Relaxed structures: CaPd2InGa

The outermost plane of Ga on both faces of a (100) film of CaPd2InGa was replaced by Al, Si or Sn. The film has 20 atoms in its cell. They relaxed, at the in-plane lattice that an earlier step gave it.

A (100) film of CaPd2InGa, about 9 Å thick (on the ordered crystal's own axes), relaxed in PBEsol:
20
Lattice="4.3423 0 0 0 10.5981 0 0 0 19.5132" pbc="T T F"
In 2.171 5.132 6.323
Ga 0 1.099 6.428
Pd 0 3.546 6.554
Pd 2.171 0.067 6.836
Ca 0 8.193 6.779
Pd 2.171 6.818 8.502
Ca 2.171 2.485 8.632
In 0 5.197 8.662
Pd 0 10.51 8.724
Ga 2.171 9.23 8.798
Ga 0 1.368 10.715
Pd 2.171 0.088 10.789
In 2.171 5.401 10.851
Ca 0 8.113 10.881
Pd 0 3.78 11.011
Ca 2.171 2.405 12.734
Pd 0 10.531 12.678
Pd 2.171 7.052 12.959
Ga 2.171 9.499 13.085
In 0 5.466 13.19

A (100) film of CaPd2InGa, about 9 Å thick (on the ordered crystal's own axes), relaxed in r2SCAN:
20
Lattice="4.3423 0 0 0 10.5981 0 0 0 19.5132" pbc="T T F"
In 2.171 5.167 6.279
Ga 0 1.099 6.367
Pd 0 3.557 6.499
Ca 0 8.192 6.719
Pd 2.171 0.062 6.779
Pd 2.171 6.83 8.506
Ca 2.171 2.475 8.608
In 0 5.19 8.644
Pd 0 10.536 8.698
Ga 2.171 9.254 8.773
Ga 0 1.344 10.74
Pd 2.171 0.062 10.815
In 2.171 5.408 10.869
Ca 0 8.123 10.906
Pd 0 3.768 11.007
Pd 0 10.536 12.734
Ca 2.171 2.406 12.794
Pd 2.171 7.041 13.014
Ga 2.171 9.499 13.146
In 0 5.431 13.235

A (100) film of CaPd2InGa, about 9 Å thick (on the ordered crystal's own axes), with Al for the outermost Ga, relaxed in PBEsol:
20
Lattice="4.3423 0 0 0 10.5981 0 0 0 19.8662" pbc="T T F"
In 2.171 5.13 6.487
Al 0 1.113 6.642
Pd 0 3.548 6.73
Ca 0 8.189 6.942
Pd 2.171 0.079 6.995
Pd 2.171 6.82 8.667
Ca 2.171 2.499 8.829
In 0 5.195 8.847
Pd 0 10.527 8.89
Ga 2.171 9.239 8.962
Ga 0 1.359 10.904
Pd 2.171 0.071 10.976
In 2.171 5.403 11.019
Ca 0 8.099 11.037
Pd 0 3.778 11.199
Ca 2.171 2.409 12.924
Pd 0 10.519 12.871
Pd 2.171 7.051 13.136
Al 2.171 9.486 13.224
In 0 5.468 13.379

A (100) film of CaPd2InGa, about 9 Å thick (on the ordered crystal's own axes), with Al for the outermost Ga, relaxed in r2SCAN:
20
Lattice="4.3423 0 0 0 10.5981 0 0 0 19.8662" pbc="T T F"
In 2.171 5.171 6.436
Al 0 1.12 6.593
Pd 0 3.565 6.674
Pd 2.171 0.082 6.943
Ca 0 8.19 6.879
Pd 2.171 6.832 8.67
Ca 2.171 2.494 8.807
In 0 5.19 8.83
Ga 2.171 9.263 8.936
Pd 0 10.554 8.866
Ga 0 1.335 10.931
Pd 2.171 0.044 11.001
In 2.171 5.408 11.036
Ca 0 8.104 11.06
Pd 0 3.766 11.196
Pd 0 10.516 12.924
Ca 2.171 2.408 12.987
Pd 2.171 7.033 13.193
Al 2.171 9.478 13.273
In 0 5.427 13.43

A (100) film of CaPd2InGa, about 9 Å thick (on the ordered crystal's own axes), with Si for the outermost Ga, relaxed in PBEsol:
20
Lattice="4.3423 0 0 0 10.5981 0 0 0 19.8662" pbc="T T F"
In 2.171 5.03 6.523
Si 0 1.046 6.762
Pd 0 3.38 6.782
Ca 0 8.23 6.958
Pd 2.171 0.18 7.05
Pd 2.171 6.808 8.625
In 0 5.185 8.828
Ca 2.171 2.52 8.879
Ga 2.171 9.217 8.946
Pd 0 10.557 8.902
Ga 0 1.381 10.92
Pd 2.171 0.041 10.964
In 2.171 5.413 11.038
Ca 0 8.078 10.987
Pd 0 3.79 11.241
Pd 0 10.418 12.816
Ca 2.171 2.368 12.908
Pd 2.171 7.218 13.084
Si 2.171 9.553 13.104
In 0 5.568 13.343

A (100) film of CaPd2InGa, about 9 Å thick (on the ordered crystal's own axes), with Si for the outermost Ga, relaxed in r2SCAN:
20
Lattice="4.3423 0 0 0 10.5981 0 0 0 19.8662" pbc="T T F"
In 2.171 5.086 6.485
Si 0 1.05 6.708
Pd 0 3.4 6.731
Ca 0 8.238 6.893
Pd 2.171 0.174 6.989
Pd 2.171 6.828 8.636
In 0 5.189 8.812
Ca 2.171 2.509 8.852
Ga 2.171 9.25 8.925
Pd 0 10.582 8.871
Ga 0 1.349 10.941
Pd 2.171 0.016 10.995
Ca 0 8.089 11.015
In 2.171 5.409 11.054
Pd 0 3.77 11.231
Pd 0 10.424 12.877
Ca 2.171 2.36 12.973
Pd 2.171 7.198 13.136
Si 2.171 9.548 13.159
In 0 5.512 13.381

A (100) film of CaPd2InGa, about 9 Å thick (on the ordered crystal's own axes), with Sn for the outermost Ga, relaxed in PBEsol:
20
Lattice="4.3423 0 0 0 10.5981 0 0 0 19.8662" pbc="T T F"
Sn 0 1.107 6.179
In 2.171 5.233 6.533
Pd 0 3.665 6.713
Pd 2.171 10.516 6.931
Ca 0 8.172 6.952
Ca 2.171 2.429 8.701
Pd 2.171 6.889 8.736
Pd 0 10.56 8.788
In 0 5.238 8.863
Ga 2.171 9.296 9.031
Ga 0 1.302 10.835
In 2.171 5.36 11.003
Pd 2.171 0.039 11.078
Pd 0 3.71 11.13
Ca 0 8.169 11.165
Pd 0 0.082 12.935
Ca 2.171 2.426 12.914
Pd 2.171 6.933 13.154
In 0 5.365 13.334
Sn 2.171 9.491 13.687

A (100) film of CaPd2InGa, about 9 Å thick (on the ordered crystal's own axes), with Sn for the outermost Ga, relaxed in r2SCAN:
20
Lattice="4.3423 0 0 0 10.5981 0 0 0 19.8662" pbc="T T F"
Sn 0 1.124 6.096
In 2.171 5.279 6.499
Pd 0 3.69 6.684
Ca 0 8.189 6.885
Pd 2.171 10.533 6.876
Ca 2.171 2.43 8.693
Pd 2.171 6.915 8.742
Pd 0 0 8.756
In 0 5.246 8.857
Ga 2.171 9.338 8.998
Ga 0 1.261 10.869
In 2.171 5.352 11.009
Pd 2.171 0 11.11
Pd 0 3.683 11.124
Ca 0 8.168 11.173
Pd 0 0.065 12.99
Ca 2.171 2.409 12.981
Pd 2.171 6.908 13.182
In 0 5.319 13.367
Sn 2.171 9.475 13.77
